Relaxed structures: Li2Si

In Li2Si, one Si atom in 8 was replaced by Ge, As or In. All runs used one cell of 24 atoms, in which the atoms and the lattice relaxed.

Li2Si (R-3m), relaxed in r2SCAN (VASP):
{"group": "R-3m", "cell": {"a": 4.339, "c": 18.446}, "sites": [["Li", "6c", 0, 0, 0.2048], ["Li", "6c", 0, 0, 0.3559], ["Si", "6c", 0, 0, 0.0613]]}

Ge substituting for Si in Li2Si (R-3m), 1 in 8, relaxed in r2SCAN (VASP):
{"group": "R3m", "cell": {"a": 8.688, "c": 18.472}, "sites": [["Ge", "3a", 0, 0, 0.0635], ["Li", "3a", 0, 0, 0.2055], ["Li", "3a", 0, 0, 0.3549], ["Li", "3a", 0, 0, 0.6441], ["Li", "3a", 0, 0, 0.7953], ["Li", "9b", 0.0004, 0.5002, 0.3554], ["Li", "9b", 0.1667, 0.3333, 0.9777], ["Li", "9b", 0.1672, 0.3344, 0.5381], ["Li", "9b", 0.1682, 0.3364, 0.1288], ["Si", "3a", 0, 0, 0.9382], ["Si", "9b", 0, 0.5, 0.061], ["Si", "9b", 0.1667, 0.3334, 0.2719]]}

Ge substituting for Si in Li2Si (R-3m), 1 in 8, relaxed in PBEsol (VASP):
{"group": "R3m", "cell": {"a": 8.622, "c": 18.378}, "sites": [["Ge", "3a", 0, 0, 0.0643], ["Li", "3a", 0, 0, 0.2061], ["Li", "3a", 0, 0, 0.3554], ["Li", "3a", 0, 0, 0.6446], ["Li", "3a", 0, 0, 0.7945], ["Li", "9b", 0.0005, 0.5002, 0.3547], ["Li", "9b", 0.167, 0.334, 0.9776], ["Li", "9b", 0.1673, 0.3345, 0.5386], ["Li", "9b", 0.1683, 0.3365, 0.1284], ["Si", "3a", 0, 0, 0.9378], ["Si", "9b", 0.1668, 0.3336, 0.3952], ["Si", "9b", 0.1669, 0.3337, 0.2714]]}

As substituting for Si in Li2Si (R-3m), 1 in 8, relaxed in r2SCAN (VASP):
{"group": "R3m", "cell": {"a": 8.675, "c": 18.367}, "sites": [["As", "3a", 0, 0, 0.0651], ["Li", "3a", 0, 0, 0.2072], ["Li", "3a", 0, 0, 0.3561], ["Li", "3a", 0, 0, 0.6439], ["Li", "3a", 0, 0, 0.793], ["Li", "9b", 0.1674, 0.3348, 0.5388], ["Li", "9b", 0.1676, 0.3352, 0.9757], ["Li", "9b", 0.1681, 0.3362, 0.1278], ["Li", "9b", 0.1686, 0.3372, 0.6904], ["Si", "3a", 0, 0, 0.9363], ["Si", "9b", 0.0002, 0.5001, 0.0619], ["Si", "9b", 0.167, 0.3341, 0.2717]]}

As substituting for Si in Li2Si (R-3m), 1 in 8, relaxed in PBEsol (VASP):
{"group": "R3m", "cell": {"a": 8.617, "c": 18.272}, "sites": [["As", "3a", 0, 0, 0.0648], ["Li", "3a", 0, 0, 0.2073], ["Li", "3a", 0, 0, 0.3571], ["Li", "3a", 0, 0, 0.6436], ["Li", "3a", 0, 0, 0.7931], ["Li", "9b", 0.0004, 0.5002, 0.2055], ["Li", "9b", 0.167, 0.334, 0.976], ["Li", "9b", 0.1671, 0.3342, 0.1276], ["Li", "9b", 0.1677, 0.3354, 0.6904], ["Si", "3a", 0, 0, 0.9351], ["Si", "9b", 0.0002, 0.5001, 0.0625], ["Si", "9b", 0.1669, 0.3339, 0.271]]}

In substituting for Si in Li2Si (R-3m), 1 in 8, relaxed in r2SCAN (VASP):
{"group": "R3m", "cell": {"a": 8.762, "c": 18.763}, "sites": [["In", "3a", 0, 0, 0.0705], ["Li", "3a", 0, 0, 0.2127], ["Li", "3a", 0, 0, 0.3558], ["Li", "3a", 0, 0, 0.639], ["Li", "3a", 0, 0, 0.7922], ["Li", "9b", 0.0087, 0.5044, 0.3494], ["Li", "9b", 0.1667, 0.3334, 0.9748], ["Li", "9b", 0.1753, 0.3506, 0.5388], ["Li", "9b", 0.1763, 0.3527, 0.1333], ["Si", "3a", 0, 0, 0.9373], ["Si", "9b", 0.1668, 0.3335, 0.2736], ["Si", "9b", 0.1672, 0.3343, 0.3943]]}

In substituting for Si in Li2Si (R-3m), 1 in 8, relaxed in PBEsol (VASP):
{"group": "R3m", "cell": {"a": 8.692, "c": 18.664}, "sites": [["In", "3a", 0, 0, 0.0715], ["Li", "3a", 0, 0, 0.2133], ["Li", "3a", 0, 0, 0.3564], ["Li", "3a", 0, 0, 0.6405], ["Li", "3a", 0, 0, 0.7928], ["Li", "9b", 0.0077, 0.5038, 0.3494], ["Li", "9b", 0.1672, 0.3344, 0.9749], ["Li", "9b", 0.1747, 0.3495, 0.5393], ["Li", "9b", 0.1777, 0.3553, 0.1321], ["Si", "3a", 0, 0, 0.9373], ["Si", "9b", 0.1671, 0.3342, 0.2726], ["Si", "9b", 0.1676, 0.3352, 0.3945]]}
